Relaxed structures: BaO2

Biaxial strain was applied to BaO2 in the (110) plane. Positive strain is tensile. The atoms and the rest of the lattice relaxed, so that the only stress is the imposed one.

BaO2 (I4/mmm), -1.5% biaxial strain in the (110) plane, relaxed in HSE06 (VASP):
{"group": "Fmmm", "cell": {"a": 5.299, "b": 5.432, "c": 6.756}, "sites": [["Ba", "4a", 0, 0, 0], ["O", "8i", 0, 0, 0.3916]]}

BaO2 (I4/mmm), -1.5% biaxial strain in the (110) plane, relaxed in PBEsol (VASP):
{"group": "Fmmm", "cell": {"a": 5.256, "b": 5.384, "c": 6.651}, "sites": [["Ba", "4a", 0, 0, 0], ["O", "8i", 0, 0, 0.3892]]}

BaO2 (I4/mmm), -1.5% biaxial strain in the (110) plane, relaxed in r2SCAN (VASP):
{"group": "Fmmm", "cell": {"a": 5.306, "b": 5.433, "c": 6.756}, "sites": [["Ba", "4a", 0, 0, 0], ["O", "8i", 0, 0, 0.39]]}

BaO2 (I4/mmm), -3% biaxial strain in the (110) plane, relaxed in HSE06 (VASP):
{"group": "Fmmm", "cell": {"a": 5.219, "b": 5.49, "c": 6.653}, "sites": [["Ba", "4a", 0, 0, 0], ["O", "8i", 0, 0, 0.3903]]}

BaO2 (I4/mmm), -3% biaxial strain in the (110) plane, relaxed in PBEsol (VASP):
{"group": "Fmmm", "cell": {"a": 5.176, "b": 5.435, "c": 6.55}, "sites": [["Ba", "4a", 0, 0, 0], ["O", "8i", 0, 0, 0.3879]]}

BaO2 (I4/mmm), -3% biaxial strain in the (110) plane, relaxed in r2SCAN (VASP):
{"group": "Fmmm", "cell": {"a": 5.225, "b": 5.485, "c": 6.653}, "sites": [["Ba", "4a", 0, 0, 0], ["O", "8i", 0, 0, 0.3887]]}

BaO2 (I4/mmm), -4.5% biaxial strain in the (110) plane, relaxed in HSE06 (VASP):
{"group": "Fmmm", "cell": {"a": 5.138, "b": 5.553, "c": 6.55}, "sites": [["Ba", "4a", 0, 0, 0], ["O", "8i", 0, 0, 0.389]]}

BaO2 (I4/mmm), -4.5% biaxial strain in the (110) plane, relaxed in PBEsol (VASP):
{"group": "Fmmm", "cell": {"a": 5.096, "b": 5.491, "c": 6.448}, "sites": [["Ba", "4a", 0, 0, 0], ["O", "8i", 0, 0, 0.3866]]}

BaO2 (I4/mmm), -4.5% biaxial strain in the (110) plane, relaxed in r2SCAN (VASP):
{"group": "Fmmm", "cell": {"a": 5.145, "b": 5.54, "c": 6.55}, "sites": [["Ba", "4a", 0, 0, 0], ["O", "8i", 0, 0, 0.3874]]}

BaO2 (I4/mmm), -4.5% biaxial strain in the (110) plane, other dimensions held, relaxed in HSE06 (VASP):
{"group": "Fmmm", "cell": {"a": 5.138, "b": 5.38, "c": 6.55}, "sites": [["Ba", "4a", 0, 0, 0], ["O", "8i", 0, 0, 0.3891]]}

BaO2 (I4/mmm), -4.5% biaxial strain in the (110) plane, other dimensions held, relaxed in PBEsol (VASP):
{"group": "Fmmm", "cell": {"a": 5.096, "b": 5.336, "c": 6.448}, "sites": [["Ba", "4a", 0, 0, 0], ["O", "8i", 0, 0, 0.3867]]}

BaO2 (I4/mmm), -4.5% biaxial strain in the (110) plane, other dimensions held, relaxed in r2SCAN (VASP):
{"group": "Fmmm", "cell": {"a": 5.145, "b": 5.387, "c": 6.55}, "sites": [["Ba", "4a", 0, 0, 0], ["O", "8i", 0, 0, 0.3875]]}
